Relaxed structures: BP

Films of BP with (110) faces were cut to different thicknesses. Each has the bulk's composition, and bare surfaces. The in-plane lattice was held at the bulk's, and all atoms relaxed.

The (110) surface of BP (F-43m), 4.8 Å film, relaxed in PBEsol (Quantum ESPRESSO):
6
Lattice="3.1965 0 0 0 4.5205 0 0 0 16.197" pbc="T T F"
P 0 1.161 6.333
B 1.598 2.085 6.84
B 0 0.138 8.098
P 1.598 3.541 8.098
B 1.598 2.085 9.357
P 0 1.161 9.864

The (110) surface of BP (F-43m), 14.4 Å film, relaxed in PBEsol (Quantum ESPRESSO):
18
Lattice="3.1965 0 0 0 4.5205 0 0 0 25.7878" pbc="T T F"
P 0 1.093 6.364
B 1.598 2.032 6.848
B 0 0.031 8.089
P 1.598 3.45 8.095
P 0 1.163 9.688
B 1.598 2.289 9.706
B 0 0.038 11.294
P 1.598 3.429 11.296
P 0 1.167 12.894
B 1.598 2.296 12.894
B 0 0.038 14.494
P 1.598 3.429 14.491
P 0 1.163 16.1
B 1.598 2.289 16.082
B 0 0.031 17.699
P 1.598 3.45 17.693
B 1.598 2.032 18.94
P 0 1.093 19.423

The (110) surface of BP (F-43m), 19.2 Å film, relaxed in PBEsol (Quantum ESPRESSO):
24
Lattice="3.1965 0 0 0 4.5205 0 0 0 30.5832" pbc="T T F"
P 0 1.083 6.366
B 1.598 2.023 6.849
B 0 0.021 8.09
P 1.598 3.441 8.096
P 0 1.153 9.688
B 1.598 2.279 9.706
B 0 0.028 11.295
P 1.598 3.42 11.297
P 0 1.158 12.894
B 1.598 2.288 12.894
B 0 0.029 14.493
P 1.598 3.419 14.492
P 0 1.159 16.091
B 1.598 2.289 16.091
B 0 0.027 17.689
P 1.598 3.418 17.69
P 0 1.159 19.287
B 1.598 2.289 19.288
B 0 0.019 20.877
P 1.598 3.413 20.895
P 0 1.181 22.487
B 1.598 2.281 22.493
B 0 4.283 23.735
P 1.598 3.344 24.218
